Crystal record: Ti2PdSiGe (Pmc21)

Ti2PdSiGe was built from Ti2PdSi2 (P4/mbm) by replacing 50% of the Si by Ge in an ordered pattern.

How was it computed?
The DFT code relaxed the cell in r2SCAN, with the DFT code's soft PAW datasets, plane waves to 500 eV, Gaussian smearing of 0.1 eV. A copy was also relaxed with the hybrid HSE06, PBEsol and the machine-learned potential PET-OMAD-S.

Computing times, on virtual CPUs of a shared AMD EPYC server
Method | k-points | One run
r2SCAN | 5×5×8 | 93 s on 1 CPU
PBEsol | 5×5×8 | 66 s on 1 CPU
r2SCAN+SOC | 5×5×8 | 2.2 min on 2 CPUs
HSE06 | 5×5×8 | 3.1 min on 6 CPUs
PET-OMAD-S | n/a | under 1 s on 1 CPU
One run is the wall time to compute the 10-atom cell from scratch, at fixed geometry with those k-points, plus any analysis of its bands, orbitals and charges, which differs between methods.

HSE06 tends to make a metal's bands too wide and its moments too large, so a GGA is often nearer to measurement. The density of states is a broadened average over interpolated bands, and can be 20% or more from the value at the Fermi level itself.

Where are the atoms?
The crystal is orthorhombic, Pmc21 (No. 26), with a = 3.782 Å, b = 6.347 Å, c = 6.337 Å. Its sites are Si 2b (1/2, 0.116, 0.867); Ge 2b (1/2, 0.382, 0.132); Ti 2a (0, 0.076, 0.169), 2a (0, 0.585, 0.329); Pd 2b (1/2, 0.239, 0.504).

What is known of its stability?
At 0 K, PBEsol finds no imaginary vibration at the zone centre.

What does the calculation predict?
Property | r2SCAN | HSE06 | PBEsol | PET-OMAD-S
Formation energy (eV/atom) | −0.725 | −0.782 | −0.776 | −0.785
Volume per atom (Å³) | 15.21 | 15.07 | 14.94 | 14.95
Bulk modulus (GPa) | 158 | n/a | 161 | 144
Density of states within 0.4 eV of E_F (states/eV per atom) | 0.58 | 0.39 | 0.63 | n/a
Shear modulus (GPa) | 90 | n/a | 93 | 80
Debye temperature from elasticity (K) | 494 | n/a | 498 | 464

It has no band gap in r2SCAN, and the states at the Fermi level are mainly Ti d. It has none in HSE06 either.